Relaxed structures: MgCd2S3

In MgCd2S3, one S atom in 15 (next to 4 Cd) was replaced by As or Sb. All runs used one cell of 30 atoms, in which the atoms and the lattice relaxed.

As substituting for S (next to 4 Cd) in MgCd2S3 (I-4m2), 1 in 15, spin-polarized, relaxed in PBE (VASP):
{"group": "I-4", "cell": {"a": 9.257, "c": 17.694}, "sites": [["As", "2d", 0, 0.5, 0.75], ["Cd", "4e", 0, 0, 0.3354], ["Cd", "8g", 0.1005, 0.2982, 0.8403], ["Cd", "8g", 0.1016, 0.3011, 0.164], ["Mg", "2a", 0, 0, 0], ["Mg", "8g", 0.0982, 0.3005, 0.5005], ["S", "4f", 0, 0.5, 0.0774], ["S", "8g", 0.0994, 0.8002, 0.2491], ["S", "8g", 0.1008, 0.8035, 0.5763], ["S", "8g", 0.1028, 0.8018, 0.9242]]}

Sb substituting for S (next to 4 Cd) in MgCd2S3 (I-4m2), 1 in 15, spin-polarized, relaxed in PBE (VASP):
{"group": "I-4", "cell": {"a": 9.303, "c": 17.76}, "sites": [["Cd", "4e", 0, 0, 0.3352], ["Cd", "8g", 0.1039, 0.303, 0.164], ["Cd", "8g", 0.1054, 0.2873, 0.8448], ["Mg", "2a", 0, 0, 0], ["Mg", "8g", 0.096, 0.3011, 0.5012], ["S", "4f", 0, 0.5, 0.077], ["S", "8g", 0.0952, 0.7995, 0.2488], ["S", "8g", 0.1024, 0.8066, 0.5754], ["S", "8g", 0.1054, 0.8034, 0.9253], ["Sb", "2d", 0, 0.5, 0.75]]}
